Monoclinic AgCuNiSn from first principles

This crystal was modelled from AgCu2Sn (Pmm2; itself made from Cu3Sn by substitution) by making a 2 + 2 superlattice of Cu and Ni (010) planes (on the ordered crystal's own axes).

Method
The geometry is from PBEsol (VASP, 500 eV cutoff) under symmetry constraints. Values from the machine-learned potential MACE-MPA-0 follow a separate relaxation.

Computing times, on virtual CPUs of a shared server
Method | k-points | One run
PBEsol (VASP) | 8×7×7 | not given
r2SCAN (GPAW) | 8×7×7 | 6.9 min on 8 CPUs
MACE-MPA-0 | n/a | under 1 s on 1 CPU
One run is the wall time to compute the 8-atom cell from scratch, at fixed geometry with those k-points, plus any analysis of its bands, orbitals and charges, which differs between methods.

The density of states is a broadened average over interpolated bands, and can be 20% or more from the value at the Fermi level itself. The properties listed below are for a state with no moment on Ni.

Structure
The crystal is monoclinic (Pm). Its primitive cell in extended XYZ format, in Å:
8
Lattice="0 -4.3597 0 -4.9721 0 -0.0399 -0.0434 0 -5.4677" pbc="T T T"
Ni -3.231 -2.18 -0.049
Ni -0.925 -2.18 -4.131
Cu -0.812 -2.18 -1.367
Cu -1.585 0 -2.69
Ag -4.224 0 -1.397
Ag -4.308 0 -4.144
Sn -3.201 -2.18 -2.824
Sn -1.776 0 -5.428

Properties
Formation energy (eV/atom): PBEsol gives 0.000, MACE-MPA-0 gives 0.036
Volume per atom (Å³): PBEsol gives 14.81, MACE-MPA-0 gives 15.58
Bulk modulus (GPa): MACE-MPA-0 gives 99
Density of states within 0.4 eV of E_F (states/eV per atom): PBEsol gives 0.44

It has no band gap in PBEsol.

Stability
At 0 K, MACE-MPA-0 finds a vibration that is very soft or unstable.